Relaxed structures: Nb12InAl3

One point defect at a time was put into Nb12InAl3: Al vacancy (site 2 of 2); Nb vacancy (site 4 of 5). The perfect cell has 32 atoms. Its lattice was held, and the atoms relaxed.

A neutral Al vacancy (site 2 of 2) in Nb12InAl3 (Pmmm), 32-atom cell, relaxed in r2SCAN (VASP):
{"group": "Fmmm", "cell": {"a": 10.406, "b": 10.471, "c": 20.789}, "sites": [["Al", "4b", 0, 0, 0.5], ["Al", "16j", 0.25, 0.25, 0.1254], ["In", "8i", 0, 0, 0.2496], ["Nb", "16l", 0.1303, 0.25, 0.25], ["Nb", "16m", 0, 0.1266, 0.1197], ["Nb", "16m", 0, 0.1283, 0.3785], ["Nb", "16n", 0.2463, 0, 0.4376], ["Nb", "16n", 0.2499, 0, 0.1842], ["Nb", "16o", 0.122, 0.247, 0.5]]}

A neutral Al vacancy (site 2 of 2) in Nb12InAl3 (Pmmm), 32-atom cell, relaxed in PBEsol (VASP):
{"group": "Fmmm", "cell": {"a": 10.33, "b": 10.377, "c": 20.629}, "sites": [["Al", "4b", 0, 0, 0.5], ["Al", "16j", 0.25, 0.25, 0.1255], ["In", "8i", 0, 0, 0.2493], ["Nb", "16l", 0.1298, 0.25, 0.25], ["Nb", "16m", 0, 0.1264, 0.1196], ["Nb", "16m", 0, 0.128, 0.3783], ["Nb", "16n", 0.2474, 0, 0.4376], ["Nb", "16n", 0.2498, 0, 0.3154], ["Nb", "16o", 0.1226, 0.2482, 0.5]]}

A neutral Nb vacancy (site 4 of 5) in Nb12InAl3 (Pmmm), 32-atom cell, relaxed in r2SCAN (VASP):
{"group": "Fmm2", "cell": {"a": 10.471, "b": 20.789, "c": 10.406}, "sites": [["Al", "8b", 0.25, 0.25, 0.4984], ["Al", "8c", 0, 0.1224, 0.2497], ["Al", "8c", 0, 0.1296, 0.7497], ["In", "8d", 0.2485, 0, 0.9985], ["Nb", "4a", 0, 0, 0.1202], ["Nb", "4a", 0, 0, 0.3771], ["Nb", "4a", 0, 0, 0.6446], ["Nb", "8c", 0, 0.2463, 0.3759], ["Nb", "8c", 0, 0.2469, 0.1222], ["Nb", "16e", 0.1213, 0.1258, 0.5024], ["Nb", "16e", 0.1228, 0.1292, 0.002], ["Nb", "16e", 0.2452, 0.0636, 0.2488], ["Nb", "16e", 0.2463, 0.1859, 0.2467]]}

A neutral Nb vacancy (site 4 of 5) in Nb12InAl3 (Pmmm), 32-atom cell, relaxed in PBEsol (VASP):
{"group": "Fmm2", "cell": {"a": 10.377, "b": 20.629, "c": 10.33}, "sites": [["Al", "8b", 0.25, 0.25, 0.4987], ["Al", "8c", 0, 0.1228, 0.2505], ["Al", "8c", 0, 0.1288, 0.7499], ["In", "8d", 0.2467, 0, 0.9973], ["Nb", "4a", 0, 0, 0.1224], ["Nb", "4a", 0, 0, 0.3775], ["Nb", "4a", 0, 0, 0.6415], ["Nb", "8c", 0, 0.2467, 0.3756], ["Nb", "8c", 0, 0.2471, 0.1229], ["Nb", "16e", 0.1219, 0.1256, 0.5022], ["Nb", "16e", 0.1225, 0.1291, 0.0024], ["Nb", "16e", 0.2457, 0.0636, 0.2479], ["Nb", "16e", 0.2468, 0.1861, 0.2473]]}
